Relaxed structures: NaOsO3

Films of NaOsO3 were cut with (001) or (100) faces. Each has the bulk's composition, and bare surfaces. The in-plane lattice was held at the bulk's, and all atoms relaxed.

NaOsO3 (Pnma), relaxed in PBEsol:
{"group": "Pnma", "cell": {"a": 5.364, "b": 7.533, "c": 5.315}, "sites": [["Na", "4c", 0.0317, 0.25, 0.4901], ["O", "4c", 0.0069, 0.75, 0.0825], ["O", "8d", 0.2158, 0.5399, 0.7147], ["Os", "4a", 0, 0, 0]]}

The (001) surface of NaOsO3 (Pnma), 10.6 Å film, relaxed in r2SCAN:
40
Lattice="5.3712 0 0 0 7.5357 0 0 0 23.2528" pbc="T T F"
O 1.507 0.147 6.652
O 1.507 3.62 6.652
Na 2.687 5.652 7.336
O 5.208 5.652 7.271
Na 2.783 1.884 7.463
Os 0.093 3.781 7.717
Os 0.093 7.522 7.717
O 5.232 1.884 7.796
O 3.879 3.911 8.8
O 3.879 7.393 8.8
O 1.128 4.283 9.281
O 1.128 7.021 9.281
O 2.498 1.884 9.814
Os 2.668 3.771 10.262
Os 2.668 7.533 10.262
Na 0.149 1.884 10.353
Na 5.154 5.652 10.392
O 2.962 5.652 10.717
O 4.246 0.317 11.441
O 4.246 3.451 11.441
O 1.56 0.317 11.812
O 1.56 3.451 11.812
O 0.276 5.652 12.536
Na 2.834 1.884 12.9
Na 2.468 5.652 12.861
Os 5.353 3.771 12.99
Os 5.353 7.533 12.99
O 5.184 1.884 13.439
O 3.813 4.283 13.972
O 3.813 7.021 13.972
O 1.194 3.911 14.453
O 1.194 7.393 14.453
O 2.546 1.884 15.456
Os 2.778 3.781 15.536
Os 2.778 7.522 15.536
Na 0.098 1.884 15.79
Na 0.001 5.652 15.917
O 2.522 5.652 15.982
O 4.193 0.147 16.601
O 4.193 3.62 16.601

The (001) surface of NaOsO3 (Pnma), 10.6 Å film, relaxed in PBEsol:
40
Lattice="5.3637 0 0 0 7.5334 0 0 0 23.2528" pbc="T T F"
O 1.488 0.116 6.613
O 1.488 3.651 6.613
Na 2.673 5.65 7.247
O 5.181 5.65 7.296
Na 2.746 1.883 7.407
Os 0.08 3.776 7.704
Os 0.08 7.524 7.704
O 5.269 1.883 7.769
O 3.884 3.881 8.812
O 3.884 7.419 8.812
O 1.153 4.287 9.263
O 1.153 7.013 9.263
O 2.481 1.883 9.819
Os 2.667 3.769 10.258
Os 2.667 7.531 10.258
Na 0.13 1.883 10.356
Na 5.178 5.65 10.394
O 2.982 5.65 10.712
O 4.227 0.306 11.456
O 4.227 3.461 11.456
O 1.545 0.306 11.797
O 1.545 3.461 11.797
O 0.3 5.65 12.541
Na 2.812 1.883 12.897
Na 2.496 5.65 12.859
Os 5.348 3.769 12.995
Os 5.348 7.531 12.995
O 5.163 1.883 13.434
O 3.835 4.287 13.99
O 3.835 7.013 13.99
O 1.202 3.881 14.441
O 1.202 7.419 14.441
O 2.587 1.883 15.484
Os 2.762 3.776 15.549
Os 2.762 7.524 15.549
Na 0.064 1.883 15.846
O 2.499 5.65 15.957
Na 5.355 5.65 16.005
O 4.17 0.116 16.64
O 4.17 3.651 16.64

The (100) surface of NaOsO3 (Pnma), 10.7 Å film, relaxed in r2SCAN:
40
Lattice="7.5357 0 0 0 5.3065 0 0 0 23.36" pbc="T T F"
O 0.122 3.702 5.972
O 3.646 3.702 5.972
Na 1.884 0.328 7.261
Na 5.652 0.368 7.464
O 5.652 2.967 7.515
Os 0 3.067 7.552
Os 3.768 3.067 7.552
O 1.884 3.015 7.75
O 0.079 0.829 8.639
O 3.689 0.829 8.639
O 3.872 3.556 9.377
O 7.431 3.556 9.377
Na 1.884 2.554 10.165
O 5.652 0.096 10.321
Os 3.775 5.293 10.33
Os 7.528 5.293 10.33
O 1.884 5.13 10.383
Na 5.652 2.584 10.466
O 0.119 1.564 11.377
O 3.649 1.564 11.377
O 3.887 4.218 11.983
O 7.417 4.218 11.983
Na 1.884 5.237 12.894
O 5.652 2.477 12.977
Os 0.007 2.64 13.03
Os 3.76 2.64 13.03
O 1.884 2.75 13.039
Na 5.652 5.207 13.195
O 0.105 0.903 13.983
O 3.663 0.903 13.983
O 3.847 3.482 14.721
O 7.457 3.482 14.721
O 5.652 0.362 15.61
O 1.884 0.314 15.845
Os 0 0.414 15.808
Os 3.768 0.414 15.808
Na 1.884 3.021 15.896
Na 5.652 2.981 16.099
O 3.89 1.049 17.388
O 7.414 1.049 17.388

The (100) surface of NaOsO3 (Pnma), 10.7 Å film, relaxed in PBEsol:
40
Lattice="7.5334 0 0 0 5.3146 0 0 0 23.36" pbc="T T F"
O 0.065 3.438 5.958
O 3.702 3.438 5.958
Na 1.883 0.262 7.379
Na 5.65 0.275 7.461
O 5.65 2.91 7.62
Os 3.768 2.985 7.61
Os 7.532 2.985 7.61
O 1.883 2.956 7.745
O 0.03 0.9 8.603
O 3.736 0.9 8.603
O 3.822 3.645 9.399
O 7.478 3.645 9.399
Os 3.77 0.06 10.334
O 5.65 0.115 10.342
Os 7.53 0.06 10.334
Na 1.883 2.664 10.268
Na 5.65 2.659 10.405
O 1.883 5.297 10.358
O 0.061 1.661 11.353
O 3.706 1.661 11.353
O 3.827 4.318 12.006
O 7.473 4.318 12.006
Na 1.883 0.002 12.955
O 5.65 2.64 13.002
Os 0.003 2.718 13.026
Os 3.763 2.718 13.026
O 1.883 2.772 13.018
Na 5.65 0.007 13.092
O 0.056 0.988 13.961
O 3.711 0.988 13.961
O 3.797 3.558 14.757
O 7.503 3.558 14.757
O 5.65 0.299 15.615
Os 0.001 0.327 15.75
O 1.883 0.253 15.74
Os 3.765 0.327 15.75
Na 1.883 2.932 15.899
Na 5.65 2.919 15.981
O 3.832 0.78 17.402
O 7.468 0.78 17.402
